Relaxed structures: Al4B2As3Sb3

The amount of Se in Al4B2As3Sb3 was varied, by putting it in place of one As atom (next to 1 B) in cells of 36 and 24 atoms. In each cell the atoms and the lattice relaxed.

Al4B2As3Sb3 (Cm), relaxed in PBEsol:
{"group": "Cm", "cell": {"a": 17.401, "b": 3.932, "c": 7.976, "beta": 102.92}, "sites": [["Al", "2a", 0.1557, 0.5, 0.823], ["Al", "2a", 0.3396, 0, 0.1897], ["Al", "2a", 0.3462, 0, 0.655], ["Al", "2a", 0.4961, 0.5, 0.9911], ["As", "2a", 0.07, 0, 0.7597], ["As", "2a", 0.4116, 0, 0.9592], ["As", "2a", 0.4401, 0, 0.4653], ["B", "2a", 0.0066, 0, 0.5036], ["B", "2a", 0.1617, 0.5, 0.3436], ["Sb", "2a", 0.0876, 0, 0.3115], ["Sb", "2a", 0.2377, 0.5, 0.1462], ["Sb", "2a", 0.247, 0.5, 0.6022]]}

Se substituting for As (next to 1 B) in Al4B2As3Sb3 (Cm), 11.1% Se, relaxed in r2SCAN:
36
Lattice="-1.8116 -3.9917 7.796 -8.6652 1.9959 -0.0145 1.8113 -7.9854 -7.797" pbc="T T T"
Al -1.279 -5.993 -6.322
Sb -5.897 -5.984 -5.353
B -4.672 -7.988 -5.135
B -4.662 -3.989 -5.13
As -0.067 -5.994 -4.162
B -7.704 -5.976 -3.89
B -7.702 -2.005 -3.891
Sb -3.66 -7.996 -3.105
Sb -3.657 -3.993 -3.095
Al -2.044 -5.99 -2.694
As -7.027 -5.985 -1.881
As -7.03 -1.999 -1.881
Al -5.624 -7.917 -1.38
Al -5.661 -3.991 -1.4
Al -5.628 -0.066 -1.381
As -1.426 -9.978 -0.338
As -1.443 -5.993 -0.324
As -1.432 -1.995 -0.335
Al -0.048 -7.978 -0.06
Al -0.062 -4 -0.072
Al -0.095 0.001 0.004
Sb -4.776 -7.992 1.131
Sb -4.787 -3.993 1.115
Sb -4.782 0.007 1.13
Al -3.107 -5.979 1.47
Al -3.106 -2.003 1.467
Sb -7.724 -5.992 2.423
Sb -7.716 -1.999 2.41
B -6.483 -3.996 2.654
As -1.88 -5.994 3.634
As -1.874 -1.988 3.627
B -9.552 -2.001 3.824
Sb -5.48 -3.981 4.686
Al -3.864 -5.982 5.093
Al -3.849 -2.001 5.093
Se -8.822 -1.995 5.941

Se substituting for As (next to 1 B) in Al4B2As3Sb3 (Cm), 11.1% Se, relaxed in PBEsol:
36
Lattice="-1.7972 -3.9327 7.7741 -8.6674 1.9709 -0.0288 1.7957 -7.8991 -7.7916" pbc="T T T"
Al -1.3 -5.934 -6.306
Sb -5.905 -5.92 -5.365
B -4.693 -7.898 -5.144
B -4.686 -3.946 -5.131
As -0.055 -5.929 -4.166
B -7.686 -5.922 -3.909
B -7.685 -1.981 -3.905
Sb -3.672 -7.904 -3.132
Sb -3.669 -3.951 -3.117
Al -2.041 -5.923 -2.71
As -7.038 -5.922 -1.912
As -7.042 -1.978 -1.907
Al -5.611 -7.83 -1.384
Al -5.654 -3.949 -1.407
Al -5.617 -0.07 -1.38
As -1.456 -9.849 -0.356
As -1.47 -5.917 -0.335
As -1.457 -1.966 -0.344
Al -0.051 -7.877 -0.069
Al -0.066 -3.948 -0.073
Al -0.096 0.007 0.007
Sb -4.795 -7.896 1.126
Sb -4.81 -3.943 1.105
Sb -4.801 0.006 1.13
Al -3.117 -5.903 1.471
Al -3.112 -1.979 1.468
Sb -7.717 -5.913 2.393
Sb -7.71 -1.969 2.385
B -6.492 -3.941 2.633
As -1.857 -5.91 3.612
As -1.849 -1.968 3.609
B -9.506 -1.974 3.817
Sb -5.478 -3.926 4.645
Al -3.848 -5.903 5.059
Al -3.831 -1.971 5.064
Se -8.816 -1.965 5.886

Se substituting for As (next to 1 B) in Al4B2As3Sb3 (Cm), 16.7% Se, relaxed in r2SCAN:
24
Lattice="-0.0001 7.9881 0.0008 -1.8105 0.0008 7.8308 8.6299 -1.9971 0.0075" pbc="T T T"
Al 8.55 5.991 0.015
Sb 3.878 1.991 1.146
Sb 3.858 5.996 1.143
Al 5.553 -0.014 1.488
Al 5.546 4.007 1.487
Sb 0.932 3.993 2.447
Sb 0.955 0.002 2.453
B 2.179 2.006 2.685
B 2.168 5.983 2.685
As 6.759 0.001 3.654
As 6.751 3.993 3.657
B 7.736 5.992 3.842
B -0.857 3.99 3.931
Sb 3.176 1.989 4.726
Sb 3.166 6.002 4.723
Al 4.795 -0.004 5.131
Al 4.779 4 5.136
As -0.191 3.993 5.95
Se -0.167 0.003 5.98
Al 1.218 2.057 6.465
Al 1.21 5.933 6.461
As 5.398 -0.002 7.503
As 5.396 3.998 7.505
Al 6.77 1.999 7.781

Se substituting for As (next to 1 B) in Al4B2As3Sb3 (Cm), 16.7% Se, relaxed in PBEsol:
24
Lattice="0.0009 7.9374 0.0048 -1.805 0.0045 7.804 8.6027 -1.9834 0.0063" pbc="T T T"
Al 8.518 5.957 0.016
Sb 3.852 1.978 1.159
Sb 3.826 5.96 1.151
Al 5.529 -0.017 1.503
Al 5.522 3.986 1.498
Sb 0.931 3.969 2.445
Sb 0.955 0.004 2.453
B 2.161 1.994 2.679
B 2.149 5.948 2.68
As 6.77 0.002 3.644
As 6.762 3.971 3.646
B -0.869 0.002 3.847
B -0.847 3.964 3.912
Sb 3.167 1.98 4.698
Sb 3.158 5.968 4.696
Al 4.793 0 5.097
Al 4.777 3.979 5.103
Se -0.168 0.005 5.936
As -0.202 3.968 5.917
Al 1.223 2.052 6.448
Al 1.213 5.89 6.44
As 5.356 0.007 7.475
As 5.357 3.978 7.477
Al 6.745 1.992 7.76
